Relaxed structures: TaSiC2

Films of TaSiC2 with (11-20) faces were cut to different thicknesses. Each has the bulk's composition, and bare surfaces. Indices refer to the conventional cell of the ordered crystal (P3m1). The in-plane lattice was held at the bulk's, and all atoms relaxed.

TaSiC2 (P3m1), relaxed in PBEsol:
{"group": "P3m1", "cell": {"a": 3.212, "c": 10.872}, "sites": [["C", "1a", 0, 0, 0.7746], ["C", "1b", "1/3", "2/3", 0.0008], ["C", "1b", "1/3", "2/3", 0.503], ["C", "1c", "2/3", "1/3", 0.2293], ["Si", "1a", 0, 0, 0.9473], ["Si", "1b", "1/3", "2/3", 0.1782], ["Ta", "1b", "1/3", "2/3", 0.692], ["Ta", "1c", "2/3", "1/3", 0.4269]]}

The (11-20) surface of TaSiC2 (P3m1), 4.8 Å film, relaxed in PBEsol:
24
Lattice="10.8719 0 0 0 5.5638 0 0 0 16.2123" pbc="T T F"
C 5.363 0.876 6.327
C 2.502 2.805 6.422
C 10.849 1.031 6.554
Ta 6.306 4.689 6.609
C 8.271 4.779 6.633
Ta 3.36 0.993 6.663
Si 9.075 0.826 6.816
Si 0.725 2.65 6.781
Si 0.524 0.062 8.106
Ta 6.026 1.658 8.106
C 8.235 1.963 8.106
Ta 3.348 3.596 8.106
C 5.413 3.624 8.106
Si 8.89 3.76 8.106
C 10.815 3.791 8.106
C 2.398 5.453 8.106
Si 9.075 0.826 9.396
Si 0.725 2.65 9.431
Ta 3.36 0.993 9.549
Ta 6.306 4.689 9.604
C 8.271 4.779 9.579
C 10.849 1.031 9.659
C 2.502 2.805 9.791
C 5.363 0.876 9.886

The (11-20) surface of TaSiC2 (P3m1), 6.4 Å film, relaxed in PBEsol:
32
Lattice="10.8719 0 0 0 5.5638 0 0 0 17.8184" pbc="T T F"
C 5.386 0.976 6.307
C 2.47 2.818 6.433
Ta 6.262 4.764 6.517
Ta 3.37 1.025 6.596
C 10.849 0.994 6.637
C 8.243 4.803 6.715
Si 9.088 0.813 6.906
Si 0.743 2.612 6.874
C 5.437 3.677 7.983
C 2.452 5.463 8.031
Ta 6.107 1.742 8.077
C 8.276 1.946 8.102
Ta 3.385 3.56 8.132
Si 8.889 3.747 8.107
C 10.821 3.74 8.124
Si 0.591 5.539 8.06
Ta 3.385 0.778 9.686
Si 8.889 0.966 9.712
C 10.821 0.958 9.695
Ta 6.107 4.524 9.741
C 8.276 4.728 9.717
C 5.437 0.895 9.835
C 2.452 2.681 9.787
Si 0.591 2.757 9.758
Si 9.088 3.595 10.913
Si 0.743 5.394 10.944
C 8.243 2.021 11.103
Ta 3.37 3.807 11.223
C 10.849 3.776 11.181
Ta 6.262 1.982 11.301
C 2.47 0.036 11.385
C 5.386 3.758 11.512

The (11-20) surface of TaSiC2 (P3m1), 8.0 Å film, relaxed in PBEsol:
40
Lattice="10.8719 0 0 0 5.5638 0 0 0 19.4246" pbc="T T F"
C 5.401 0.959 6.243
C 2.462 2.812 6.403
Ta 6.264 4.736 6.487
Ta 3.386 1.034 6.603
C 10.852 0.968 6.658
C 8.236 4.781 6.737
Si 9.092 0.786 6.941
Si 0.746 2.579 6.883
Ta 6.076 1.803 7.983
C 5.427 3.739 8.017
C 8.271 1.928 8.146
Ta 3.35 3.634 8.073
Si 8.897 3.728 8.143
C 10.826 3.725 8.143
Si 0.597 5.541 8.128
C 2.471 5.509 8.08
Ta 3.422 0.926 9.712
C 5.474 0.927 9.712
Si 8.896 0.932 9.712
C 10.847 0.9 9.712
Si 0.551 2.747 9.712
C 2.427 2.771 9.712
Ta 6.23 4.61 9.712
C 8.362 4.647 9.712
C 8.271 1.928 11.279
Si 8.897 3.728 11.281
C 10.826 3.725 11.281
Si 0.597 5.541 11.296
C 2.471 5.509 11.345
Ta 6.076 1.803 11.442
Ta 3.35 3.634 11.351
C 5.427 3.739 11.407
Si 9.092 0.786 12.483
Si 0.746 2.579 12.541
C 8.236 4.781 12.687
Ta 3.386 1.034 12.821
C 10.852 0.968 12.767
Ta 6.264 4.736 12.937
C 2.462 2.812 13.022
C 5.401 0.959 13.182
